Relaxed structures: W3MoN4

The Mo and W atoms of W3MoN4 were arranged in different patterns on the sites that they share. All patterns used one cell of 16 atoms with 8 of these sites, and the atoms and the lattice relaxed.

W3MoN4 (Cm), relaxed in r2SCAN (VASP):
{"group": "Cm", "cell": {"a": 5.726, "b": 11.529, "c": 2.862, "beta": 119.99}, "sites": [["Mo", "2a", 0.4989, 0.5, 0.9984], ["N", "4b", 0.3301, 0.3708, 0.3296], ["N", "4b", 0.3364, 0.1262, 0.3364], ["W", "2a", 0.0026, 0.5, 0.0036], ["W", "4b", 0.4995, 0.2507, 0.9996]]}

W3MoN4 (Cm), relaxed in PBEsol (GPAW):
{"group": "Cm", "cell": {"a": 5.69, "b": 11.439, "c": 2.844, "beta": 119.99}, "sites": [["Mo", "2a", 0.5, 0.5, 0.9997], ["N", "4b", 0.3299, 0.3716, 0.3295], ["N", "4b", 0.3364, 0.1261, 0.3364], ["W", "2a", 0.0016, 0.5, 0.0022], ["W", "4b", 0.4995, 0.2509, 0.9997]]}

W3MoN4 (Fdd2), relaxed in PBEsol (GPAW):
{"group": "Fdd2", "cell": {"a": 5.692, "b": 11.427, "c": 9.858}, "sites": [["Mo", "8a", 0, 0, 0.0008], ["N", "16b", 0.0023, 0.3752, 0.6676], ["N", "16b", 0.0026, 0.1227, 0.6662], ["W", "8a", 0, 0, 0.5002], ["W", "16b", 0.0004, 0.2509, 0.5002]]}

W3MoN4 (Fmm2), relaxed in PBEsol (GPAW):
{"group": "Fmm2", "cell": {"a": 5.69, "b": 11.433, "c": 9.859}, "sites": [["Mo", "8c", 0, 0.1239, 0.1228], ["N", "4a", 0, 0, 0.294], ["N", "4a", 0, 0, 0.7917], ["N", "8b", 0.25, 0.25, 0.041], ["N", "8c", 0, 0.2478, 0.7931], ["N", "8d", 0.2446, 0, 0.5409], ["W", "8c", 0, 0.126, 0.6242], ["W", "16e", 0.2495, 0.125, 0.377]]}

W3MoN4 (Pmm2), relaxed in r2SCAN (VASP):
{"group": "Pmm2", "cell": {"a": 2.856, "b": 5.782, "c": 4.961}, "sites": [["Mo", "1b", 0, 0.5, 0.9852], ["N", "2g", 0, 0.2472, 0.3336], ["N", "2h", 0.5, 0.2392, 0.831], ["W", "1a", 0, 0, 0.9969], ["W", "1c", 0.5, 0, 0.5031], ["W", "1d", 0.5, 0.5, 0.5084]]}

W3MoN4 (Pmm2), relaxed in PBEsol (GPAW):
{"group": "Pmm2", "cell": {"a": 2.845, "b": 5.719, "c": 4.93}, "sites": [["Mo", "1b", 0, 0.5, 0.9946], ["N", "2g", 0, 0.2486, 0.334], ["N", "2h", 0.5, 0.2428, 0.8298], ["W", "1a", 0, 0, 0.9964], ["W", "1c", 0.5, 0, 0.5009], ["W", "1d", 0.5, 0.5, 0.5033]]}
